YScAl2N4 (R-3m)

This crystal was modelled from YScIn2N4 (R3m; itself made from ScN by substitution) by rearranging the Sc and Y atoms into a pattern of space group R-3m, then replacing In by Al.

The geometry is from PBEsol (VASP, 520 eV cutoff) under symmetry constraints. Single-point runs followed with r2SCAN (VASP) and rVV10 (Quantum ESPRESSO). Values from the machine-learned potential PET-MAD-S 1.6 follow a separate relaxation.

Computing times, on virtual CPUs of a shared server
Method | k-points | One run
PBEsol (VASP) | 5×5×5 | not given
rVV10 (Quantum ESPRESSO) | 5×5×5 | 6.3 min on 1 CPU
r2SCAN (VASP) | 5×5×5 | not given
PET-MAD-S 1.6 | n/a | under 1 s on 1 CPU
One run is the wall time to compute the 16-atom cell from scratch, at fixed geometry with those k-points, plus any analysis of its bands, orbitals and charges, which differs between methods.

Trigonal, R-3m (No. 166, hexagonal axes), with a = 3.103 Å, c = 60.535 Å
N 6c (0, 0, 0.3707), 6c (0, 0, 0.1291), 3b (0, 0, 1/2), 3a (0, 0, 0), 6c (0, 0, 0.2472)
Sc 6c (0, 0, 0.4410)
Y 6c (0, 0, 0.0617)
Al 6c (0, 0, 0.1858), 6c (0, 0, 0.3142)

Y has 6 N at 2.32 Å; Sc has 6 N at 2.21 to 2.22 Å; Al has 6 N at 2.11 to 2.13 Å.

At 0 K, PET-MAD-S 1.6 finds no imaginary vibration in a supercell of 64 atoms.

Property | Method and value
Band gap (eV) | PBEsol gives 0.22, r2SCAN gives 0.68, rVV10 gives 0.34
Formation energy (eV/atom) | PBEsol gives −1.506, PET-MAD-S 1.6 gives −1.609
Volume per atom (Å³) | PBEsol gives 10.52, PET-MAD-S 1.6 gives 10.57
Bulk modulus (GPa) | PET-MAD-S 1.6 gives 202